Relaxed structures: CoPt

In CoPt, one Pt atom in 16 was replaced by Li, In or Bi. All runs used one cell of 32 atoms, in which the atoms and the lattice relaxed.

CoPt (P4/mmm), spin-polarized, relaxed in optPBE-vdW (VASP):
{"group": "P4/mmm", "cell": {"a": 2.705, "c": 3.73}, "sites": [["Co", "1a", 0, 0, 0], ["Pt", "1d", 0.5, 0.5, 0.5]]}

Li substituting for Pt in CoPt (P4/mmm), 1 in 16, spin-polarized, relaxed in r2SCAN (our DFT code):
{"group": "I4/mmm", "cell": {"a": 7.571, "c": 14.878}, "sites": [["Co", "16n", 0, 0.2502, 0.1242], ["Co", "16n", 0, 0.2513, 0.375], ["Li", "2b", 0, 0, 0.5], ["Pt", "2a", 0, 0, 0], ["Pt", "4c", 0, 0.5, 0], ["Pt", "4d", 0, 0.5, 0.25], ["Pt", "4e", 0, 0, 0.2499], ["Pt", "8f", 0.25, 0.25, 0.25], ["Pt", "8h", 0.2435, 0.2435, 0.5]]}

Li substituting for Pt in CoPt (P4/mmm), 1 in 16, spin-polarized, relaxed in PBEsol (our DFT code):
{"group": "I4/mmm", "cell": {"a": 7.496, "c": 14.626}, "sites": [["Co", "16n", 0, 0.2492, 0.1248], ["Co", "16n", 0, 0.2503, 0.3755], ["Li", "2b", 0, 0, 0.5], ["Pt", "2a", 0, 0, 0], ["Pt", "4c", 0, 0.5, 0], ["Pt", "4d", 0, 0.5, 0.25], ["Pt", "4e", 0, 0, 0.2521], ["Pt", "8f", 0.25, 0.25, 0.25], ["Pt", "8h", 0.2453, 0.2453, 0.5]]}

Li substituting for Pt in CoPt (P4/mmm), 1 in 16, spin-polarized, relaxed in optPBE-vdW (VASP):
{"group": "I4/mmm", "cell": {"a": 7.623, "c": 14.902}, "sites": [["Co", "16n", 0, 0.2488, 0.1247], ["Co", "16n", 0, 0.2503, 0.3755], ["Li", "2b", 0, 0, 0.5], ["Pt", "2a", 0, 0, 0], ["Pt", "4c", 0, 0.5, 0], ["Pt", "4d", 0, 0.5, 0.25], ["Pt", "4e", 0, 0, 0.2524], ["Pt", "8f", 0.25, 0.25, 0.25], ["Pt", "8h", 0.2446, 0.2446, 0.5]]}

Li substituting for Pt in CoPt (P4/mmm), 1 in 16, spin-polarized, relaxed in r2SCAN+rVV10 (our DFT code):
{"group": "I4/mmm", "cell": {"a": 7.538, "c": 14.822}, "sites": [["Co", "16n", 0, 0.25, 0.1243], ["Co", "16n", 0, 0.2512, 0.3752], ["Li", "2b", 0, 0, 0.5], ["Pt", "2a", 0, 0, 0], ["Pt", "4c", 0, 0.5, 0], ["Pt", "4d", 0, 0.5, 0.25], ["Pt", "4e", 0, 0, 0.2501], ["Pt", "8f", 0.25, 0.25, 0.25], ["Pt", "8h", 0.2436, 0.2436, 0.5]]}

In substituting for Pt in CoPt (P4/mmm), 1 in 16, spin-polarized, relaxed in r2SCAN (our DFT code):
{"group": "I4/mmm", "cell": {"a": 7.6, "c": 14.96}, "sites": [["Co", "16n", 0, 0.2493, 0.1255], ["Co", "16n", 0, 0.2614, 0.3732], ["In", "2b", 0, 0, 0.5], ["Pt", "2a", 0, 0, 0], ["Pt", "4c", 0, 0.5, 0], ["Pt", "4d", 0, 0.5, 0.25], ["Pt", "4e", 0, 0, 0.2548], ["Pt", "8f", 0.25, 0.25, 0.25], ["Pt", "8h", 0.248, 0.248, 0]]}

In substituting for Pt in CoPt (P4/mmm), 1 in 16, spin-polarized, relaxed in PBEsol (our DFT code):
{"group": "I4/mmm", "cell": {"a": 7.539, "c": 14.705}, "sites": [["Co", "16n", 0, 0.2498, 0.1255], ["Co", "16n", 0, 0.2588, 0.3732], ["In", "2b", 0, 0, 0.5], ["Pt", "2a", 0, 0, 0], ["Pt", "4c", 0, 0.5, 0], ["Pt", "4d", 0, 0.5, 0.25], ["Pt", "4e", 0, 0, 0.2528], ["Pt", "8f", 0.25, 0.25, 0.25], ["Pt", "8h", 0.2481, 0.2481, 0]]}

In substituting for Pt in CoPt (P4/mmm), 1 in 16, spin-polarized, relaxed in optPBE-vdW (VASP):
{"group": "I4/mmm", "cell": {"a": 7.674, "c": 14.972}, "sites": [["Co", "16n", 0, 0.2496, 0.1255], ["Co", "16n", 0, 0.2595, 0.3731], ["In", "2b", 0, 0, 0.5], ["Pt", "2a", 0, 0, 0], ["Pt", "4c", 0, 0.5, 0], ["Pt", "4d", 0, 0.5, 0.25], ["Pt", "4e", 0, 0, 0.2531], ["Pt", "8f", 0.25, 0.25, 0.25], ["Pt", "8h", 0.2483, 0.2483, 0]]}

In substituting for Pt in CoPt (P4/mmm), 1 in 16, spin-polarized, relaxed in r2SCAN+rVV10 (our DFT code):
{"group": "I4/mmm", "cell": {"a": 7.557, "c": 14.953}, "sites": [["Co", "16n", 0, 0.249, 0.1253], ["Co", "16n", 0, 0.2588, 0.3728], ["In", "2b", 0, 0, 0.5], ["Pt", "2a", 0, 0, 0], ["Pt", "4c", 0, 0.5, 0], ["Pt", "4d", 0, 0.5, 0.25], ["Pt", "4e", 0, 0, 0.2528], ["Pt", "8f", 0.25, 0.25, 0.25], ["Pt", "8h", 0.2485, 0.2485, 0]]}

Bi substituting for Pt in CoPt (P4/mmm), 1 in 16, spin-polarized, relaxed in r2SCAN (our DFT code):
{"group": "I4/mmm", "cell": {"a": 7.63, "c": 15.029}, "sites": [["Bi", "2b", 0, 0, 0.5], ["Co", "16n", 0, 0.2491, 0.1261], ["Co", "16n", 0, 0.266, 0.372], ["Pt", "2a", 0, 0, 0], ["Pt", "4c", 0, 0.5, 0], ["Pt", "4d", 0, 0.5, 0.25], ["Pt", "4e", 0, 0, 0.2554], ["Pt", "8f", 0.25, 0.25, 0.25], ["Pt", "8h", 0.2444, 0.2444, 0]]}

Bi substituting for Pt in CoPt (P4/mmm), 1 in 16, spin-polarized, relaxed in PBEsol (our DFT code):
{"group": "I4/mmm", "cell": {"a": 7.567, "c": 14.744}, "sites": [["Bi", "2b", 0, 0, 0.5], ["Co", "16n", 0, 0.25, 0.126], ["Co", "16n", 0, 0.2621, 0.3721], ["Pt", "2a", 0, 0, 0], ["Pt", "4c", 0, 0.5, 0], ["Pt", "4d", 0, 0.5, 0.25], ["Pt", "4e", 0, 0, 0.2531], ["Pt", "8f", 0.25, 0.25, 0.25], ["Pt", "8h", 0.2448, 0.2448, 0]]}

Bi substituting for Pt in CoPt (P4/mmm), 1 in 16, spin-polarized, relaxed in optPBE-vdW (VASP):
{"group": "I4/mmm", "cell": {"a": 7.705, "c": 15.021}, "sites": [["Bi", "2b", 0, 0, 0.5], ["Co", "16n", 0, 0.25, 0.126], ["Co", "16n", 0, 0.2637, 0.3719], ["Pt", "2a", 0, 0, 0], ["Pt", "4c", 0, 0.5, 0], ["Pt", "4d", 0, 0.5, 0.25], ["Pt", "4e", 0, 0, 0.2536], ["Pt", "8f", 0.25, 0.25, 0.25], ["Pt", "8h", 0.2446, 0.2446, 0]]}

Bi substituting for Pt in CoPt (P4/mmm), 1 in 16, spin-polarized, relaxed in r2SCAN+rVV10 (our DFT code):
{"group": "I4/mmm", "cell": {"a": 7.599, "c": 14.959}, "sites": [["Bi", "2b", 0, 0, 0.5], ["Co", "16n", 0, 0.2492, 0.1261], ["Co", "16n", 0, 0.2652, 0.372], ["Pt", "2a", 0, 0, 0], ["Pt", "4c", 0, 0.5, 0], ["Pt", "4d", 0, 0.5, 0.25], ["Pt", "4e", 0, 0, 0.255], ["Pt", "8f", 0.25, 0.25, 0.25], ["Pt", "8h", 0.2446, 0.2446, 0]]}
